Relaxed structures: La2Te5

In La2Te5, one Te atom in 20 (site 5 of 5) was replaced by P, Cl or Se. All runs used one cell of 28 atoms, in which the atoms and the lattice relaxed.

La2Te5 (P21/m), relaxed in r2SCAN+D3(BJ):
{"group": "P2_1/m", "cell": {"a": 4.459, "b": 4.454, "c": 22.701, "beta": 95.63}, "sites": [["La", "2e", 0.0987, 0.25, 0.1973], ["La", "2e", 0.3074, 0.25, 0.6148], ["Te", "2e", 0.0414, 0.75, 0.0828], ["Te", "2e", 0.1738, 0.25, 0.3475], ["Te", "2e", 0.25, 0.75, 0.5], ["Te", "2e", 0.3803, 0.25, 0.7607], ["Te", "2e", 0.4585, 0.75, 0.917]]}

La2Te5 (started in P21/m), relaxed in rVV10 (doubtful: it relaxed to a cell whose proportions differ from the given one's by over 8%):
{"group": "Cmcm", "cell": {"a": 4.526, "b": 45.679, "c": 4.524}, "sites": [["La", "4c", 0, 0.0985, 0.75], ["La", "4c", 0, 0.3079, 0.75], ["Te", "4c", 0, 0.0412, 0.25], ["Te", "4c", 0, 0.1735, 0.75], ["Te", "4c", 0, 0.25, 0.25], ["Te", "4c", 0, 0.3806, 0.75], ["Te", "4c", 0, 0.4587, 0.25]]}

La2Te5 (P21/m), relaxed in HSE06+D3(BJ):
{"group": "P2_1/m", "cell": {"a": 4.38, "b": 4.366, "c": 22.041, "beta": 95.7}, "sites": [["La", "2e", 0.0972, 0.75, 0.1943], ["La", "2e", 0.3075, 0.75, 0.615], ["Te", "2e", 0.0392, 0.25, 0.0784], ["Te", "2e", 0.173, 0.75, 0.346], ["Te", "2e", 0.25, 0.25, 0.4999], ["Te", "2e", 0.3814, 0.75, 0.7628], ["Te", "2e", 0.4606, 0.25, 0.9213]]}

P substituting for Te (site 5 of 5) in La2Te5 (P21/m), 1 in 20, relaxed in r2SCAN+D3(BJ):
28
Lattice="-4.4575 0.0201 -4.4468 4.4575 0.02 -4.4467 -2.2286 -22.5554 0.1004" pbc="T T T"
La -2.231 -18.078 -7.753
Te -0.003 -1.823 -7.822
Te -2.231 -14.684 -7.739
Te -0.002 -11.233 -7.72
Te -2.506 -1.779 -5.775
Te 2.502 -1.779 -5.777
Te -2.231 -20.691 -5.536
Te -4.459 -17.136 -5.526
Te -0.003 -17.136 -5.526
La -4.459 -13.838 -5.511
La -0.002 -13.838 -5.511
Te -2.229 -11.243 -5.499
Te 2.225 -11.243 -5.499
Te -0.002 -7.742 -5.482
La -0.002 -4.28 -5.442
Te -4.455 -20.685 -3.318
Te -0.007 -20.686 -3.318
La -2.231 -18.095 -3.308
Te -2.231 -14.703 -3.291
Te -0.002 -11.253 -3.278
La -2.231 -8.645 -3.264
La 2.227 -8.645 -3.264
Te -2.232 -5.356 -3.248
Te 2.228 -5.356 -3.247
P -0.002 -2.264 -2.897
Te -2.231 -20.684 -1.097
Te -0.002 -7.875 -1.037
La -0.002 -4.53 -1.006

P substituting for Te (site 5 of 5) in La2Te5 (P21/m), 1 in 20, relaxed in rVV10 (doubtful: it relaxed to a cell whose proportions differ from the given one's by over 8%):
28
Lattice="-4.5263 0.0176 -4.5088 4.5262 0.0179 -4.5088 -2.2638 -22.7948 0.089" pbc="T T T"
La -2.265 -18.287 -7.861
Te -0.003 -1.83 -7.927
Te -2.266 -14.857 -7.85
Te -0.003 -11.356 -7.834
Te -2.536 -1.782 -5.87
Te 2.531 -1.782 -5.871
Te -2.265 -20.935 -5.613
Te -4.528 -17.336 -5.604
Te -0.003 -17.336 -5.604
La -4.528 -14.012 -5.592
La -0.003 -14.011 -5.592
Te -2.264 -11.366 -5.582
Te 2.259 -11.366 -5.582
Te -0.003 -7.814 -5.569
La -0.003 -4.322 -5.524
Te -4.524 -20.923 -3.364
Te -0.007 -20.923 -3.364
La -2.265 -18.303 -3.355
Te -2.266 -14.873 -3.34
Te -0.003 -11.373 -3.331
La -2.266 -8.718 -3.32
La 2.261 -8.718 -3.32
Te -2.27 -5.401 -3.304
Te 2.264 -5.401 -3.304
P -0.002 -2.272 -2.968
Te -2.265 -20.919 -1.111
Te -0.003 -7.944 -1.062
La -0.003 -4.559 -1.033

P substituting for Te (site 5 of 5) in La2Te5 (P21/m), 1 in 20, relaxed in HSE06+D3(BJ):
28
Lattice="-4.3712 0.0157 -4.3566 4.3711 0.0157 -4.3566 -2.1855 -21.9017 0.0791" pbc="T T T"
Te -0.002 -1.679 -7.683
La -2.188 -17.636 -7.595
Te -2.188 -14.305 -7.587
Te -0.002 -10.914 -7.573
Te -2.43 -1.657 -5.651
Te 2.425 -1.657 -5.65
Te -2.188 -20.208 -5.419
Te -4.374 -16.695 -5.417
Te -0.002 -16.696 -5.417
La -4.373 -13.45 -5.405
La -0.002 -13.45 -5.405
Te -2.186 -10.924 -5.397
Te 2.182 -10.924 -5.397
Te -0.002 -7.481 -5.382
La -0.002 -4.089 -5.338
Te -4.364 -20.194 -3.252
Te -0.012 -20.194 -3.252
La -2.188 -17.645 -3.246
Te -2.188 -14.317 -3.23
Te -0.002 -10.929 -3.221
La -2.189 -8.387 -3.211
La 2.185 -8.387 -3.211
Te -2.199 -5.159 -3.2
Te 2.195 -5.159 -3.2
P -0.002 -2.018 -2.899
Te -2.188 -20.187 -1.078
Te -0.002 -7.613 -1.032
La -0.002 -4.317 -1.026

Cl substituting for Te (site 5 of 5) in La2Te5 (P21/m), 1 in 20, relaxed in r2SCAN+D3(BJ):
28
Lattice="-4.4701 0.0263 -4.4897 4.4701 -0.0263 -4.4897 -2.1054 -22.5554 0" pbc="T T T"
La -2.198 -18.08 -7.857
Te -2.178 -14.697 -7.857
Te -0.499 -1.654 -7.857
Te 2.457 -1.908 -5.667
Te -2.213 -20.665 -5.605
Te 0.042 -17.155 -5.612
Te -4.428 -17.128 -5.612
La 0.061 -13.871 -5.611
La -4.409 -13.844 -5.613
Te -2.159 -11.258 -5.611
Te 0.096 -7.823 -5.594
La 0.128 -4.376 -5.552
Te -2.013 -1.882 -5.557
Te -4.442 -20.658 -3.367
Te 0.006 -20.674 -3.367
La -2.2 -18.074 -3.367
Te -2.18 -14.695 -3.367
Te 0.074 -11.274 -3.367
Te -4.393 -11.245 -3.367
La 2.332 -8.659 -3.367
La -2.152 -8.613 -3.367
Te -2.189 -5.358 -3.367
Te 2.41 -5.444 -3.367
Cl 0.248 -2.595 -3.367
La 0.128 -4.376 -1.183
Te -2.213 -20.665 -1.13
Te -2.159 -11.258 -1.123
Te 0.096 -7.823 -1.14

Cl substituting for Te (site 5 of 5) in La2Te5 (P21/m), 1 in 20, relaxed in rVV10 (doubtful: it relaxed to a cell whose proportions differ from the given one's by over 8%):
28
Lattice="-4.5359 0.0242 -4.5487 4.5359 -0.0242 -4.5487 -2.1482 -22.7575 0" pbc="T T T"
La -2.231 -18.265 -7.96
Te -2.214 -14.844 -7.96
Te -0.498 -1.644 -7.96
Te 2.472 -1.902 -5.77
Te -2.245 -20.881 -5.678
Te -4.495 -17.304 -5.686
Te 0.041 -17.328 -5.686
La -4.478 -13.99 -5.687
La 0.058 -14.014 -5.685
Te -2.197 -11.357 -5.685
Te 0.088 -7.871 -5.668
La 0.118 -4.396 -5.622
Te -2.064 -1.878 -5.602
Te -4.508 -20.876 -3.411
Te 0.006 -20.883 -3.411
La -2.234 -18.259 -3.411
Te -2.215 -14.842 -3.411
Te 0.069 -11.372 -3.411
Te -4.464 -11.344 -3.411
La -2.192 -8.678 -3.411
La 2.358 -8.722 -3.411
Te 2.437 -5.469 -3.411
Te -2.234 -5.384 -3.411
Cl 0.25 -2.573 -3.411
Te 0.088 -7.871 -1.155
La 0.118 -4.396 -1.201
Te -2.245 -20.881 -1.145
Te -2.197 -11.357 -1.138

Cl substituting for Te (site 5 of 5) in La2Te5 (P21/m), 1 in 20, relaxed in HSE06+D3(BJ):
28
Lattice="-4.3848 0.0216 -4.4002 4.3848 -0.0216 -4.4002 -2.0848 -21.8758 0" pbc="T T T"
La -2.159 -17.616 -7.7
Te -2.144 -14.292 -7.7
Te -0.472 -1.559 -7.7
Te 2.372 -1.737 -5.574
Te -2.169 -20.156 -5.489
Te -4.348 -16.67 -5.501
Te 0.037 -16.691 -5.5
La 0.052 -13.456 -5.5
La -4.333 -13.435 -5.501
Te -2.128 -10.916 -5.499
Te 0.08 -7.546 -5.486
La 0.108 -4.166 -5.444
Te -2.013 -1.716 -5.426
Te -4.354 -20.15 -3.3
Te -0.002 -20.158 -3.3
La -2.162 -17.604 -3.3
Te -2.145 -14.286 -3.3
Te -4.32 -10.908 -3.3
Te 0.063 -10.93 -3.3
La -2.123 -8.354 -3.3
La 2.274 -8.393 -3.3
Te 2.34 -5.221 -3.3
Te -2.158 -5.146 -3.3
Cl 0.242 -2.346 -3.3
La 0.108 -4.166 -1.156
Te -2.169 -20.156 -1.112
Te -2.128 -10.916 -1.101
Te 0.08 -7.546 -1.115

Se substituting for Te (site 5 of 5) in La2Te5 (P21/m), 1 in 20, relaxed in r2SCAN+D3(BJ) (doubtful):
28
Lattice="-4.4479 0 -4.432 4.4479 0 -4.432 -2.2238 -22.5577 0" pbc="T T T"
La -2.224 -18.134 -7.756
Te -2.224 -14.733 -7.756
Te 0 -1.833 -7.756
Te -2.224 -20.727 -5.536
Te -4.448 -17.173 -5.54
Te 0 -17.173 -5.54
La -4.448 -13.871 -5.54
La 0 -13.871 -5.54
Te -2.224 -11.273 -5.54
Te 0 -7.81 -5.535
La 0 -4.382 -5.499
Te -2.224 -1.859 -5.54
Te 2.224 -1.859 -5.54
Te -4.443 -20.721 -3.324
Te -0.005 -20.721 -3.324
La -2.224 -18.131 -3.324
Te -2.224 -14.732 -3.324
Te -4.448 -11.271 -3.324
Te 0 -11.272 -3.324
La -2.225 -8.654 -3.324
La 2.226 -8.654 -3.324
Te -2.248 -5.375 -3.324
Te 2.248 -5.375 -3.324
Se 0 -2.007 -3.324
Te -2.224 -20.727 -1.112
Te -2.224 -11.273 -1.108
Te 0 -7.81 -1.113
La 0 -4.382 -1.149

Se substituting for Te (site 5 of 5) in La2Te5 (P21/m), 1 in 20, relaxed in rVV10 (doubtful: it relaxed to a cell whose proportions differ from the given one's by over 8%):
28
Lattice="-4.5177 0.0001 -4.5003 4.5177 -0.0001 -4.5003 -2.2582 -22.8167 0" pbc="T T T"
La -2.259 -18.346 -7.875
Te -2.258 -14.91 -7.875
Te 0 -1.844 -7.875
Te -2.259 -20.972 -5.622
Te -4.518 -17.38 -5.625
Te 0 -17.38 -5.625
La -4.517 -14.051 -5.626
La 0 -14.051 -5.625
Te -2.259 -11.402 -5.625
Te 0 -7.891 -5.62
La 0.001 -4.429 -5.583
Te -2.258 -1.871 -5.625
Te 2.259 -1.871 -5.625
Te -4.513 -20.966 -3.375
Te -0.005 -20.966 -3.375
La -2.259 -18.344 -3.375
Te -2.259 -14.909 -3.375
Te -4.517 -11.4 -3.375
Te 0 -11.401 -3.375
La -2.26 -8.735 -3.375
La 2.261 -8.735 -3.375
Te -2.283 -5.428 -3.375
Te 2.284 -5.428 -3.375
Se 0.001 -2.028 -3.375
La 0.001 -4.429 -1.168
Te -2.259 -20.972 -1.129
Te -2.259 -11.402 -1.125
Te 0 -7.891 -1.13

Se substituting for Te (site 5 of 5) in La2Te5 (P21/m), 1 in 20, relaxed in HSE06+D3(BJ):
28
Lattice="-4.365 0 -4.3481 4.365 0 -4.3481 -2.1828 -21.9042 0" pbc="T T T"
La -2.182 -17.675 -7.609
Te -2.182 -14.34 -7.609
Te 0 -10.943 -7.609
Te 0 -1.693 -7.609
Te -2.182 -20.22 -5.43
Te -4.365 -16.721 -5.435
Te 0 -16.721 -5.435
La -4.365 -13.475 -5.435
La 0 -13.475 -5.435
Te -2.183 -10.947 -5.435
Te 0 -7.55 -5.431
La 0 -4.195 -5.396
Te -2.183 -1.712 -5.435
Te 2.182 -1.712 -5.435
Te -4.358 -20.213 -3.261
Te -0.007 -20.213 -3.261
La -2.182 -17.669 -3.261
Te -2.183 -14.337 -3.261
Te 0 -10.944 -3.261
La -2.184 -8.403 -3.261
La 2.184 -8.403 -3.261
Te -2.208 -5.174 -3.261
Te 2.208 -5.174 -3.261
Se 0 -1.838 -3.261
Te -2.182 -20.22 -1.092
Te -2.183 -10.947 -1.087
Te 0 -7.55 -1.092
La 0 -4.195 -1.126
